Relaxed structures: TiS2

A second layer was laid on a sheet of TiS2, in different stackings. The atoms and the in-plane lattice relaxed, and the threefold axis kept the layers from sliding.

A sheet of TiS2, two layers, parallel, S over a deeper S, relaxed in PBE+D3(BJ) (GPAW):
6
Lattice="1.6819 -2.9131 0 1.6819 2.9131 0 0 0 21.689" pbc="T T F"
S 1.682 0.971 6.617
Ti 1.682 -0.971 8.056
S 0 0 9.485
S 1.682 0.971 12.204
Ti 1.682 -0.971 13.632
S 0 0 15.072
